Crystal record: Cd10SSe8Te (Cm)

Cd10SSe8Te was modelled from Zn10SSe8Te (Cm; itself made from Zn5Se4Te by substitution) by replacing Zn by Cd.

How was it computed?
The geometry is from PBEsol (VASP, 450 eV cutoff) under symmetry constraints. Single-point runs followed with the hybrid HSE06@PBE (GPAW).

Computing times, on virtual CPUs of a shared server
Method | k-points | One run
PBEsol (VASP) | 5×3×5 | not given
MS2 (GPAW) | 5×3×5 | 43 min on 8 CPUs
HSE06@PBE (GPAW) | 3×2×3 | 20 min on 8 CPUs
One run is the wall time to compute the 20-atom cell from scratch, at fixed geometry with those k-points, plus any analysis of its bands, orbitals and charges, which differs between methods.

Spin-orbit coupling is left out of the properties listed below, though the crystal holds Te. The formation energy's elemental references include the S8 molecule.

Where are the atoms?
The crystal is monoclinic (Cm). Its primitive cell in fractional coordinates:
a, b, c = 4.324, 8.648, 15.509 Å; α, β, γ = 98°, 98.01°, 90°
S 0.7496 0.1247 0.4993
Cd 0.1938 0.5961 0.3876
Cd 0.8011 0.9188 0.6021
Cd 0.3981 0.6981 0.7962
Cd 0.9988 0.9952 0.9975
Cd 0.6 0.8049 0.2001
Cd 0.204 0.1026 0.408
Cd 0.8007 0.3822 0.6014
Cd 0.4029 0.2025 0.8059
Cd 0.0012 0.5046 0.0025
Cd 0.599 0.2948 0.198
Se 0.3511 0.9326 0.7021
Se 0.9485 0.7217 0.897
Se 0.5513 0.5273 0.1027
Se 0.1496 0.8346 0.2993
Se 0.3505 0.4183 0.701
Se 0.9521 0.2284 0.9042
Se 0.5482 0.0225 0.0964
Se 0.1489 0.3145 0.2979
Te 0.7504 0.6255 0.5009

What is known of its stability?
At 0 K, the machine-learned potential PET-MAD-S 1.6 finds no imaginary vibration in a supercell of 40 atoms.

What does the calculation predict?
Band gap (eV): PBEsol gives 0.29, HSE06@PBE gives 1.14
Formation energy (eV/atom): PBEsol gives −0.539
Volume per atom (Å³): PBEsol gives 28.43

The PBEsol gap is so narrow that the bands may be crossed or inverted. The machine-learned potential PET-MAD-S 1.6 disagrees on the formation energy, giving −0.745 eV/atom.